Zr2Se3Te (Cc)

The starting structure is a calculated one from the Open Quantum Materials Database.

How was it computed?
HSE06+D3: hybrid DFT (VASP), gave the structure
r2SCAN+D3(BJ): meta-GGA DFT (our DFT code), relaxed for itself
r2SCAN+rVV10: meta-GGA DFT (our DFT code), at the HSE06+D3 geometry
rVV10: plane-wave DFT (our DFT code), relaxed for itself

Computing times, on virtual CPUs of a shared AMD EPYC server
Method | k-points | One run
HSE06+D3 (VASP) | 3×3×3 | not given
rVV10 (our DFT code) | 5×5×5 | 82 s on 2 CPUs
r2SCAN+D3(BJ) (our DFT code) | 5×5×5 | 1.8 min on 2 CPUs
r2SCAN+rVV10 (our DFT code) | 5×5×5 | 1.7 min on 2 CPUs
HISS+SOC (our DFT code) | 3×3×3 | 7.4 min on 8 CPUs
One run is the wall time to compute the 12-atom cell from scratch, at fixed geometry with those k-points, plus any analysis of its bands, orbitals and charges, which differs between methods. Semilocal runs correct the energies, forces and stresses of HSE06+D3 (VASP) and HISS+SOC (our DFT code) for a coarse k-mesh, and a single run's time leaves them out.

Spin-orbit coupling is left out of the properties listed below, though the crystal holds Te. HSE06+D3 (VASP): In tests on layered crystals, this functional mostly had a layer's own lattice within 1%, but put the layers 2 to 3% too far apart. The HSE06+D3 k-mesh is coarse, which can put its gap about 0.05 eV off. The density of states is a broadened average over interpolated bands, and can be 20% or more from the value at the Fermi level itself.

Where are the atoms?
data_Zr2Se3Te
_symmetry_space_group_name_H-M 'Cc'
_symmetry_Int_Tables_number 9
_cell_length_a 14.088
_cell_length_b 7.652
_cell_length_c 6.632
_cell_angle_alpha 90
_cell_angle_beta 108.02
_cell_angle_gamma 90
loop_
_atom_site_label
_atom_site_fract_x
_atom_site_fract_y
_atom_site_fract_z
Se1 0.114 0.3765 0.2358
Se2 0.1151 0.127 0.7448
Se3 0.3846 0.624 0.2558
Zr1 0.4999 0.622 0.0003
Zr2 0.0027 0.371 0.4973
Te1 0.3631 0.1264 0.2414

What does the calculation predict?
Method | Band gap (eV) | Formation energy (eV/atom) | Volume per atom (Å³) | Density of states within 0.4 eV of E_F (states/eV per atom)
HSE06+D3 | 0.56 | n/a | 28.33 | n/a
r2SCAN+D3(BJ) | 0.25 | −1.433 | 27.89 | n/a
r2SCAN+rVV10 | 0.26 | n/a | n/a | n/a
rVV10 | 0.00 | −1.178 | 28.36 | 0.18

In HSE06+D3 the valence edge is mainly Se p and Te p; the conduction edge is mainly Zr d.